Relaxed structures: LaHg2

One point defect at a time was put into strained LaHg2: La vacancy; O interstitial. The perfect cell has 36 atoms. Its lattice was held, and the atoms relaxed.

LaHg2 (P6/mmm), under -1% of biaxial strain in the (0001) plane, relaxed in PBEsol (VASP):
{"group": "P6/mmm", "cell": {"a": 4.946, "c": 3.564}, "sites": [["Hg", "2d", "1/3", "2/3", 0.5], ["La", "1a", 0, 0, 0]]}

A neutral La vacancy in LaHg2 (P6/mmm), under -1% of biaxial strain in the (0001) plane, 36-atom cell, relaxed in PBEsol (VASP):
{"group": "P6/mmm", "cell": {"a": 9.892, "c": 10.692}, "sites": [["Hg", "2d", "1/3", "2/3", 0.5], ["Hg", "4h", "1/3", "2/3", 0.16], ["Hg", "6m", 0.1654, 0.3307, 0.5], ["Hg", "12o", 0.1658, 0.3317, 0.1655], ["La", "2e", 0, 0, 0.3157], ["La", "3f", 0, 0.5, 0], ["La", "6i", 0, 0.5, 0.3316]]}

A neutral O interstitial in LaHg2 (P6/mmm), under -1% of biaxial strain in the (0001) plane, 36-atom cell, relaxed in PBEsol (VASP):
{"group": "P-6m2", "cell": {"a": 9.892, "c": 10.692}, "sites": [["Hg", "1b", 0, 0, 0.5], ["Hg", "1f", "2/3", "1/3", 0.5], ["Hg", "2g", 0, 0, 0.1514], ["Hg", "2i", "2/3", "1/3", 0.2291], ["Hg", "3k", 0.1676, 0.3352, 0.5], ["Hg", "3k", 0.5008, 0.0016, 0.5], ["Hg", "6n", 0.0053, 0.5027, 0.192], ["Hg", "6n", 0.1646, 0.3292, 0.1482], ["La", "1c", "1/3", "2/3", 0], ["La", "2h", "1/3", "2/3", 0.3372], ["La", "3j", 0.3935, 0.1968, 0], ["La", "6n", 0.3202, 0.1601, 0.332], ["O", "1e", "2/3", "1/3", 0]]}
